Relaxed structures: CeO2

The crystal structure of CeO2 was changed from fluorite to anatase or rutile. The composition was held, and the atoms and the lattice relaxed within each structure's symmetry.

CeO2 (Fm-3m), relaxed in LDA (VASP):
{"group": "Fm-3m", "cell": {"a": 5.363}, "sites": [["Ce", "4a", 0, 0, 0], ["O", "8c", 0.25, 0.25, 0.25]]}

CeO2 (I41/amd), relaxed in LDA (VASP):
{"group": "I4_1/amd", "origin": 2, "cell": {"a": 4.233, "c": 11.617}, "sites": [["Ce", "4a", 0, 0.25, 0.875], ["O", "8e", 0, 0.25, 0.0707]]}

CeO2 (P42/mnm), relaxed in LDA (VASP):
{"group": "P4_2/mnm", "cell": {"a": 5.026, "c": 3.598}, "sites": [["Ce", "2a", 0, 0, 0], ["O", "4f", 0.187, 0.813, 0.5]]}
